Computed properties of Ta3ZnN (Cmcm)

The starting structure is a calculated one from the Alexandria database (agm002165027).

How was it computed?
Our DFT code relaxed the cell in r2SCAN, with our DFT code's soft PAW datasets, plane waves to 500 eV, Gaussian smearing of 0.1 eV. A copy was also relaxed with the hybrid HSE06 (our DFT code), PBEsol (our DFT code) and the machine-learned potential SevenNet-l3i5.

Computing times, on virtual CPUs of a shared AMD EPYC server
Method | k-points | One run
r2SCAN (our DFT code) | 10×10×4 | 89 s on 1 CPU
r2SCAN (VASP) | 10×10×4 | not given
PBEsol (our DFT code) | 10×10×4 | 58 s on 1 CPU
TM (VASP) | 10×10×4 | not given
r2SCAN+SOC (our DFT code) | 10×10×4 | 2.2 min on 2 CPUs
HISS (our DFT code) | 10×10×4 | 88 s on 8 CPUs
HSE06 (our DFT code) | 10×10×4 | 1.7 min on 8 CPUs
SevenNet-l3i5 | n/a | under 1 s on 1 CPU
One run is the wall time to compute the 10-atom cell from scratch, at fixed geometry with those k-points, plus any analysis of its bands, orbitals and charges, which differs between methods.

HSE06 tends to make a metal's bands too wide and its moments too large, so a GGA is often nearer to measurement. The density of states is a broadened average over interpolated bands, and can be 20% or more from the value at the Fermi level itself. The k-mesh alone can make changes of about 3% in the density of states, so its trend here is hardly resolved.

Where are the atoms?
The crystal is orthorhombic (Cmcm). Its primitive cell in extended XYZ format, in Å:
10
Lattice="1.5826 -5.3801 0 1.5826 5.3801 0 0 0 8.3089" pbc="T T T"
N 0 0 0
N 0 0 4.154
Zn 1.583 2.611 2.077
Zn 1.583 -2.611 6.232
Ta 1.583 -4.866 2.077
Ta 1.583 4.866 6.232
Ta 1.583 -1.466 0.401
Ta 1.583 1.466 7.908
Ta 1.583 1.466 4.556
Ta 1.583 -1.466 3.753

What does the calculation predict?
Property | r2SCAN | HSE06 | PBEsol | SevenNet-l3i5
Formation energy (eV/atom) | −0.616 | −0.603 | −0.621 | −0.507
Volume per atom (Å³) | 14.15 | 14.17 | 13.97 | 14.60
Bulk modulus (GPa) | n/a | n/a | 242 | 191
Density of states at E_F (states/eV per atom) | 0.35 | 0.28 | 0.40 | n/a
Shear modulus (GPa) | n/a | n/a | 103 | 63
Debye temperature from elasticity (K) | n/a | n/a | 364 | 288
Highest phonon at Γ (cm⁻¹) | n/a | n/a | 638 | 539

It has no band gap in r2SCAN, and the states at the Fermi level are mainly Ta d. It has none in HISS or HSE06 either.

What is known of its stability?
At 0 K, PBEsol finds no imaginary vibration at the zone centre.